Computed properties of BaAuGe2 (Cmcm)

The starting structure is a calculated one from the Alexandria database (agm002276995).

How was it computed?
The geometry is from r2SCAN (VASP, 520 eV cutoff) under symmetry constraints. Values from PBEsol (GPAW) and the machine-learned potential PET-MAD-S 1.6 follow a separate relaxation.

Computing times, on virtual CPUs of a shared Intel Xeon server
Method | k-points | One run
r2SCAN (VASP) | 8×8×8 | not given
PBEsol (GPAW) | 8×8×8 | 3.3 min on 8 CPUs
TM (VASP) | 8×8×8 | not given
PET-MAD-S 1.6 | n/a | under 1 s on 1 CPU
One run is the wall time to compute the 8-atom cell from scratch, at fixed geometry with those k-points, plus any analysis of its bands, orbitals and charges, which differs between methods.

The density of states is a broadened average over interpolated bands, and can be 20% or more from the value at the Fermi level itself.

Where are the atoms?
The crystal is orthorhombic (Cmcm). Its primitive cell in extended XYZ format, in Å:
8
Lattice="0 0 -4.4758 -4.8092 0 0 -2.4046 9.1774 0" pbc="T T T"
Ge -4.809 8.507 -3.357
Ge -2.405 0.67 -1.119
Ge -2.405 4.612 -3.357
Ge -4.809 4.566 -1.119
Ba -4.809 1.966 -3.357
Ba -2.405 7.211 -1.119
Au -4.809 5.896 -3.357
Au -2.405 3.282 -1.119

What is known of its stability?
At 0 K, PBEsol finds no imaginary vibration at the zone centre.

What does the calculation predict?
Property | Method and value
Formation energy (eV/atom) | r2SCAN gives −0.574, PBEsol gives −0.577, PET-MAD-S 1.6 gives −0.576
Volume per atom (Å³) | r2SCAN gives 24.69, PBEsol gives 24.10, PET-MAD-S 1.6 gives 24.59
Bulk modulus (GPa) | PET-MAD-S 1.6 gives 60
Density of states at E_F (states/eV per atom) | r2SCAN gives 0.39, PBEsol gives 0.40
Highest phonon at Γ (cm⁻¹) | PBEsol gives 201, PET-MAD-S 1.6 gives 205

It has no band gap in r2SCAN.